Relaxed structures: Si3N4

The amount of Al in Si3N4 was varied, by putting it in place of one Si atom in cells of 28 and 14 atoms. In each cell the atoms and the lattice relaxed.

Al substituting for Si in Si3N4 (I-43d), 8.33% Al, spin-polarized, relaxed in PBE (GPAW):
{"group": "P-4", "cell": {"a": 6.529, "c": 6.565}, "sites": [["Al", "1d", 0.5, 0.5, 0.5], ["N", "4h", 0.0338, 0.7204, 0.4071], ["N", "4h", 0.0344, 0.7848, 0.8457], ["N", "4h", 0.2191, 0.4689, 0.0974], ["N", "4h", 0.2675, 0.4686, 0.6642], ["Si", "1a", 0, 0, 0], ["Si", "2g", 0, 0.5, 0.2536], ["Si", "4h", 0.1201, 0.2518, 0.6284], ["Si", "4h", 0.2481, 0.6236, 0.877]]}

Al substituting for Si in Si3N4 (I-43d), 16.7% Al, spin-polarized, relaxed in PBE (GPAW):
{"group": "I-4", "cell": {"a": 6.557, "c": 6.614}, "sites": [["Al", "2b", 0, 0, 0.5], ["N", "8g", 0.0332, 0.7202, 0.904], ["N", "8g", 0.0354, 0.7725, 0.3375], ["Si", "2d", 0, 0.5, 0.75], ["Si", "8g", 0.1194, 0.253, 0.1264]]}
